Relaxed structures: AlGe2Sb

Biaxial strain was applied to AlGe2Sb in the (001) plane. Positive strain is tensile. Indices refer to the conventional cell of the ordered crystal (I-42d). The atoms and the rest of the lattice relaxed, so that the only stress is the imposed one.

AlGe2Sb (I-42d), relaxed in HSE06 (our DFT code):
{"group": "I-42d", "cell": {"a": 5.946, "c": 11.974}, "sites": [["Al", "4a", 0, 0, 0], ["Ge", "8d", 0.2264, 0.75, 0.125], ["Sb", "4b", 0, 0, 0.5]]}

AlGe2Sb (I-42d), relaxed in optB86b-vdW (VASP):
{"group": "I-42d", "cell": {"a": 5.99, "c": 12.095}, "sites": [["Al", "4a", 0, 0, 0], ["Ge", "8d", 0.223, 0.75, 0.125], ["Sb", "4b", 0, 0, 0.5]]}

AlGe2Sb (I-42d), relaxed in MS1 (VASP):
{"group": "I-42d", "cell": {"a": 5.968, "c": 11.928}, "sites": [["Al", "4a", 0, 0, 0], ["Ge", "8d", 0.2253, 0.75, 0.125], ["Sb", "4b", 0, 0, 0.5]]}

AlGe2Sb (I-42d), relaxed in LAK (VASP):
{"group": "I-42d", "cell": {"a": 6.045, "c": 12.175}, "sites": [["Al", "4a", 0, 0, 0], ["Ge", "8d", 0.2236, 0.75, 0.125], ["Sb", "4b", 0, 0, 0.5]]}

AlGe2Sb (I-42d), -0.8% biaxial strain in the (001) plane, relaxed in HSE06 (our DFT code):
{"group": "I-42d", "cell": {"a": 5.898, "c": 12.053}, "sites": [["Al", "4a", 0, 0, 0], ["Ge", "8d", 0.2259, 0.75, 0.125], ["Sb", "4b", 0, 0, 0.5]]}

AlGe2Sb (I-42d), -0.8% biaxial strain in the (001) plane, relaxed in PBEsol (our DFT code):
{"group": "I-42d", "cell": {"a": 5.881, "c": 12.044}, "sites": [["Al", "4a", 0, 0, 0], ["Ge", "8d", 0.2247, 0.75, 0.125], ["Sb", "4b", 0, 0, 0.5]]}

AlGe2Sb (I-42d), -0.8% biaxial strain in the (001) plane, relaxed in r2SCAN (our DFT code):
{"group": "I-42d", "cell": {"a": 5.894, "c": 12.052}, "sites": [["Al", "4a", 0, 0, 0], ["Ge", "8d", 0.2246, 0.75, 0.125], ["Sb", "4b", 0, 0, 0.5]]}

AlGe2Sb (I-42d), -0.8% biaxial strain in the (001) plane, relaxed in optB86b-vdW (VASP):
{"group": "I-42d", "cell": {"a": 5.942, "c": 12.182}, "sites": [["Al", "4a", 0, 0, 0], ["Ge", "8d", 0.2224, 0.75, 0.125], ["Sb", "4b", 0, 0, 0.5]]}

AlGe2Sb (I-42d), -0.8% biaxial strain in the (001) plane, relaxed in MS1 (VASP):
{"group": "I-42d", "cell": {"a": 5.919, "c": 12.013}, "sites": [["Al", "4a", 0, 0, 0], ["Ge", "8d", 0.2249, 0.75, 0.125], ["Sb", "4b", 0, 0, 0.5]]}

AlGe2Sb (I-42d), -0.8% biaxial strain in the (001) plane, relaxed in LAK (VASP):
{"group": "I-42d", "cell": {"a": 5.996, "c": 12.248}, "sites": [["Al", "4a", 0, 0, 0], ["Ge", "8d", 0.2231, 0.75, 0.125], ["Sb", "4b", 0, 0, 0.5]]}

AlGe2Sb (I-42d), -0.8% biaxial strain in the (001) plane, relaxed in HISS (our DFT code):
{"group": "I-42d", "cell": {"a": 5.868, "c": 11.976}, "sites": [["Al", "4a", 0, 0, 0], ["Ge", "8d", 0.2272, 0.75, 0.125], ["Sb", "4b", 0, 0, 0.5]]}

AlGe2Sb (I-42d), +0.8% biaxial strain in the (001) plane, relaxed in HSE06 (our DFT code):
{"group": "I-42d", "cell": {"a": 5.993, "c": 11.896}, "sites": [["Al", "4a", 0, 0, 0], ["Ge", "8d", 0.227, 0.75, 0.125], ["Sb", "4b", 0, 0, 0.5]]}

AlGe2Sb (I-42d), +0.8% biaxial strain in the (001) plane, relaxed in PBEsol (our DFT code):
{"group": "I-42d", "cell": {"a": 5.976, "c": 11.872}, "sites": [["Al", "4a", 0, 0, 0], ["Ge", "8d", 0.2259, 0.75, 0.125], ["Sb", "4b", 0, 0, 0.5]]}

AlGe2Sb (I-42d), +0.8% biaxial strain in the (001) plane, relaxed in r2SCAN (our DFT code):
{"group": "I-42d", "cell": {"a": 5.989, "c": 11.894}, "sites": [["Al", "4a", 0, 0, 0], ["Ge", "8d", 0.2257, 0.75, 0.125], ["Sb", "4b", 0, 0, 0.5]]}

AlGe2Sb (I-42d), +0.8% biaxial strain in the (001) plane, relaxed in optB86b-vdW (VASP):
{"group": "I-42d", "cell": {"a": 6.038, "c": 12.009}, "sites": [["Al", "4a", 0, 0, 0], ["Ge", "8d", 0.2236, 0.75, 0.125], ["Sb", "4b", 0, 0, 0.5]]}

AlGe2Sb (I-42d), +0.8% biaxial strain in the (001) plane, relaxed in MS1 (VASP):
{"group": "I-42d", "cell": {"a": 6.015, "c": 11.854}, "sites": [["Al", "4a", 0, 0, 0], ["Ge", "8d", 0.2254, 0.75, 0.125], ["Sb", "4b", 0, 0, 0.5]]}

AlGe2Sb (I-42d), +0.8% biaxial strain in the (001) plane, relaxed in LAK (VASP):
{"group": "I-42d", "cell": {"a": 6.093, "c": 12.104}, "sites": [["Al", "4a", 0, 0, 0], ["Ge", "8d", 0.2241, 0.75, 0.125], ["Sb", "4b", 0, 0, 0.5]]}

AlGe2Sb (I-42d), +0.8% biaxial strain in the (001) plane, relaxed in HISS (our DFT code):
{"group": "I-42d", "cell": {"a": 5.962, "c": 11.823}, "sites": [["Al", "4a", 0, 0, 0], ["Ge", "8d", 0.2283, 0.75, 0.125], ["Sb", "4b", 0, 0, 0.5]]}

AlGe2Sb (I-42d), +1.6% biaxial strain in the (001) plane, relaxed in HSE06 (our DFT code):
{"group": "I-42d", "cell": {"a": 6.041, "c": 11.817}, "sites": [["Al", "4a", 0, 0, 0], ["Ge", "8d", 0.2275, 0.75, 0.125], ["Sb", "4b", 0, 0, 0.5]]}

AlGe2Sb (I-42d), +1.6% biaxial strain in the (001) plane, relaxed in PBEsol (our DFT code):
{"group": "I-42d", "cell": {"a": 6.024, "c": 11.785}, "sites": [["Al", "4a", 0, 0, 0], ["Ge", "8d", 0.2265, 0.75, 0.125], ["Sb", "4b", 0, 0, 0.5]]}

AlGe2Sb (I-42d), +1.6% biaxial strain in the (001) plane, relaxed in r2SCAN (our DFT code):
{"group": "I-42d", "cell": {"a": 6.037, "c": 11.815}, "sites": [["Al", "4a", 0, 0, 0], ["Ge", "8d", 0.2262, 0.75, 0.125], ["Sb", "4b", 0, 0, 0.5]]}

AlGe2Sb (I-42d), +1.6% biaxial strain in the (001) plane, relaxed in optB86b-vdW (VASP):
{"group": "I-42d", "cell": {"a": 6.086, "c": 11.922}, "sites": [["Al", "4a", 0, 0, 0], ["Ge", "8d", 0.2242, 0.75, 0.125], ["Sb", "4b", 0, 0, 0.5]]}

AlGe2Sb (I-42d), +1.6% biaxial strain in the (001) plane, relaxed in MS1 (VASP):
{"group": "I-42d", "cell": {"a": 6.062, "c": 11.785}, "sites": [["Al", "4a", 0, 0, 0], ["Ge", "8d", 0.2255, 0.75, 0.125], ["Sb", "4b", 0, 0, 0.5]]}

AlGe2Sb (I-42d), +1.6% biaxial strain in the (001) plane, relaxed in LAK (VASP):
{"group": "I-42d", "cell": {"a": 6.142, "c": 12.031}, "sites": [["Al", "4a", 0, 0, 0], ["Ge", "8d", 0.2246, 0.75, 0.125], ["Sb", "4b", 0, 0, 0.5]]}

AlGe2Sb (I-42d), +1.6% biaxial strain in the (001) plane, relaxed in HISS (our DFT code):
{"group": "I-42d", "cell": {"a": 6.01, "c": 11.746}, "sites": [["Al", "4a", 0, 0, 0], ["Ge", "8d", 0.2288, 0.75, 0.125], ["Sb", "4b", 0, 0, 0.5]]}

AlGe2Sb (I-42d), +1.6% biaxial strain in the (001) plane, relaxed in LDA (CP2K):
{"group": "I-42d", "cell": {"a": 5.962, "c": 11.666}, "sites": [["Al", "4a", 0, 0, 0], ["Ge", "8d", 0.2254, 0.75, 0.125], ["Sb", "4b", 0, 0, 0.5]]}

AlGe2Sb (I-42d), +1.6% biaxial strain in the (001) plane, other dimensions held, relaxed in HSE06 (our DFT code):
{"group": "I-42d", "cell": {"a": 6.041, "c": 11.974}, "sites": [["Al", "4a", 0, 0, 0], ["Ge", "8d", 0.2272, 0.75, 0.125], ["Sb", "4b", 0, 0, 0.5]]}

AlGe2Sb (I-42d), +1.6% biaxial strain in the (001) plane, other dimensions held, relaxed in PBEsol (our DFT code):
{"group": "I-42d", "cell": {"a": 6.024, "c": 11.958}, "sites": [["Al", "4a", 0, 0, 0], ["Ge", "8d", 0.2262, 0.75, 0.125], ["Sb", "4b", 0, 0, 0.5]]}

AlGe2Sb (I-42d), +1.6% biaxial strain in the (001) plane, other dimensions held, relaxed in r2SCAN (our DFT code):
{"group": "I-42d", "cell": {"a": 6.037, "c": 11.974}, "sites": [["Al", "4a", 0, 0, 0], ["Ge", "8d", 0.2259, 0.75, 0.125], ["Sb", "4b", 0, 0, 0.5]]}

AlGe2Sb (I-42d), +1.6% biaxial strain in the (001) plane, other dimensions held, relaxed in optB86b-vdW (VASP):
{"group": "I-42d", "cell": {"a": 6.086, "c": 12.096}, "sites": [["Al", "4a", 0, 0, 0], ["Ge", "8d", 0.2239, 0.75, 0.125], ["Sb", "4b", 0, 0, 0.5]]}

AlGe2Sb (I-42d), +1.6% biaxial strain in the (001) plane, other dimensions held, relaxed in MS1 (VASP):
{"group": "I-42d", "cell": {"a": 6.062, "c": 11.93}, "sites": [["Al", "4a", 0, 0, 0], ["Ge", "8d", 0.2254, 0.75, 0.125], ["Sb", "4b", 0, 0, 0.5]]}

AlGe2Sb (I-42d), +1.6% biaxial strain in the (001) plane, other dimensions held, relaxed in LAK (VASP):
{"group": "I-42d", "cell": {"a": 6.142, "c": 12.176}, "sites": [["Al", "4a", 0, 0, 0], ["Ge", "8d", 0.2243, 0.75, 0.125], ["Sb", "4b", 0, 0, 0.5]]}

AlGe2Sb (I-42d), +1.6% biaxial strain in the (001) plane, other dimensions held, relaxed in HISS (our DFT code):
{"group": "I-42d", "cell": {"a": 6.01, "c": 11.901}, "sites": [["Al", "4a", 0, 0, 0], ["Ge", "8d", 0.2285, 0.75, 0.125], ["Sb", "4b", 0, 0, 0.5]]}
